Cubic CuAu3In8 from first principles

This crystal was modelled from AuIn2 (Fm-3m) by replacing 25% of the Au by Cu in an ordered pattern.

Structure relaxed by r2SCAN in the program VASP. Relaxed separately: PBEsol (VASP).

Computing times, on virtual CPUs of a shared Intel Xeon server
Method | k-points | One run
r2SCAN (VASP) | 5×5×5 | 2.3 min on 6 CPUs
PBEsol (VASP) | 5×5×5 | 2.5 min on 1 CPU
rMS-RPBEl (VASP) | 5×5×5 | 2.4 min on 8 CPUs
One run is the wall time to compute the 12-atom cell from scratch, at fixed geometry with those k-points, plus any analysis of its bands, orbitals and charges, which differs between methods.

r2SCAN: This metal's shear constants change too much with the k-mesh or smearing to give. The thermal expansion is from quasi-harmonic theory to first order, for the perfect crystal. Against 74 measured crystals, r2SCAN's mean coefficient was typically 10% off, and one time in ten 30% or more. PBEsol's was no worse, at 9% and 21%. The phonons were computed in supercells, with k-meshes of their own and a smearing of 0.3 eV. The learned potential's expansion is only a rough guide: typically 10% off PBEsol's, and at times a third or more. A metal's electrons add a small part, which the learned potential leaves out. The heat capacity is that of harmonic phonons and any free electrons at the static lattice, with the work of expansion. Against 65 measured crystals, the heat capacity in r2SCAN or PBEsol was typically 1.5% off, and one time in ten 5% or more.

{"space_group": "Pm-3m (No. 221)", "abc_angstrom": [6.507, 6.507, 6.507], "angles": [90, 90, 90], "sites": [["In", "8g", 0.2425, 0.2425, 0.2425], ["Cu", "1a", 0, 0, 0], ["Au", "3c", 0, 0.5, 0.5]]}

At 0 K, r2SCAN finds no imaginary vibration at the zone centre.

Property | Method and value
Formation energy (eV/atom) | r2SCAN gives −0.252, PBEsol gives −0.193
Volume per atom (Å³) | r2SCAN gives 22.96, PBEsol gives 22.52
Mean linear thermal expansion coefficient at 300 K (10⁻⁶/K) | r2SCAN gives 18.3, PBEsol gives 18.0
Heat capacity at constant pressure at 300 K (J/(K·mol of atoms)) | r2SCAN gives 25.5, PBEsol gives 25.5

It has no band gap in r2SCAN.